Relaxed structures: Al4As3Sb

In strained Al4As3Sb, one Al atom in 16 (site 4 of 4) was replaced by Si, Ga or Cd. All runs used one cell of 32 atoms, in which the atoms and the lattice normal to the strained plane relaxed.

Si substituting for Al (site 4 of 4) in Al4As3Sb (Cm), under +1.2% of biaxial strain in the (10-10) plane (on the ordered crystal's own axes), 1 in 16, spin-polarized, relaxed in PBEsol (VASP):
32
Lattice="-0.0152 -4.1495 7.0386 0.0152 -4.1495 -7.0386 13.5495 0 4.6633" pbc="T T T"
As 4.139 -4.149 -4.715
Al 6.62 -4.149 -4.703
As 11.136 -4.149 -2.376
As 0.834 -4.149 -2.35
Al 3.334 -4.149 -2.347
As 4.133 -6.229 -1.188
Al 6.612 -6.217 -1.184
As 4.133 -2.069 -1.188
Al 6.612 -2.082 -1.184
Al 0.053 -4.149 0.021
Sb 7.66 -4.149 -0.017
Al 10.324 -4.149 -0.028
As 11.113 -6.233 1.135
As 11.113 -2.066 1.135
As 0.847 -6.227 1.165
Al 3.329 -6.226 1.168
As 0.847 -2.072 1.165
Al 3.329 -2.073 1.168
As 4.108 -4.149 2.327
Al 6.579 -4.149 2.338
Al 0.047 -6.217 3.52
Sb 7.647 -6.22 3.489
Al 10.309 -6.238 3.515
Al 0.047 -2.082 3.52
Sb 7.647 -2.079 3.489
Al 10.309 -2.061 3.515
As 0.839 -4.149 4.685
Al 3.321 -4.149 4.689
As 11.098 -4.149 4.695
Al 0.037 -4.149 7.042
Sb 7.692 -4.149 7.004
Si 10.329 -4.149 7.04

Ga substituting for Al (site 4 of 4) in Al4As3Sb (Cm), under +1.2% of biaxial strain in the (10-10) plane (on the ordered crystal's own axes), 1 in 16, relaxed in PBEsol (VASP):
32
Lattice="-0.0207 -4.1495 7.0535 0.0207 -4.1495 -7.0535 13.5457 0 4.6627" pbc="T T T"
As 4.138 -4.149 -4.721
Al 6.616 -4.149 -4.71
As 0.848 -4.149 -2.359
Al 3.333 -4.149 -2.359
As 11.136 -4.149 -2.387
As 4.128 -6.224 -1.195
Al 6.606 -6.22 -1.19
As 4.128 -2.075 -1.195
Al 6.606 -2.079 -1.19
Al 0.049 -4.149 0.008
Sb 7.66 -4.149 -0.025
Al 10.335 -4.149 -0.025
As 11.125 -6.227 1.139
As 11.125 -2.072 1.139
As 0.846 -6.224 1.168
Al 3.327 -6.224 1.168
As 0.846 -2.075 1.168
Al 3.327 -2.075 1.168
As 4.117 -4.149 2.332
Al 6.594 -4.149 2.34
Al 0.039 -6.221 3.529
Sb 7.65 -6.223 3.499
Al 10.324 -6.225 3.503
Al 0.039 -2.078 3.529
Sb 7.65 -2.075 3.499
Al 10.324 -2.074 3.503
As 0.836 -4.149 4.695
Al 3.317 -4.149 4.695
As 11.114 -4.149 4.669
Sb 7.63 -4.149 7.026
Ga 10.292 -4.149 7.028
Al 0.03 -4.149 7.058

Cd substituting for Al (site 4 of 4) in Al4As3Sb (Cm), under +1.2% of biaxial strain in the (10-10) plane (on the ordered crystal's own axes), 1 in 16, relaxed in PBEsol (VASP):
32
Lattice="-0.0238 -4.1495 7.0428 0.0238 -4.1495 -7.0428 13.5437 0 4.6497" pbc="T T T"
As 4.101 -4.149 -4.712
Al 6.546 -4.149 -4.704
Al 0.066 -6.202 -3.505
Al 0.066 -2.097 -3.505
As 0.893 -4.149 -2.357
Al 3.32 -4.149 -2.355
As 11.135 -4.149 -2.392
As 4.09 -6.219 -1.199
Al 6.535 -6.22 -1.178
As 4.09 -2.08 -1.199
Al 6.535 -2.079 -1.178
Al 0.053 -4.149 -0.022
Sb 7.699 -4.149 -0.04
Al 10.415 -4.149 0.001
As 0.827 -6.221 1.166
Al 3.291 -6.223 1.165
As 11.171 -6.157 1.166
As 0.827 -2.078 1.166
Al 3.291 -2.076 1.165
As 11.171 -2.142 1.166
As 4.1 -4.149 2.325
Al 6.561 -4.149 2.339
Sb 7.683 -6.23 3.492
Al 10.398 -6.198 3.478
Sb 7.683 -2.069 3.492
Al 10.398 -2.101 3.478
As 11.158 -4.149 4.582
As 0.817 -4.149 4.681
Al 3.281 -4.149 4.685
Al 0.024 -4.149 7.045
Sb 7.597 -4.149 7.005
Cd 10.344 -4.149 7.025
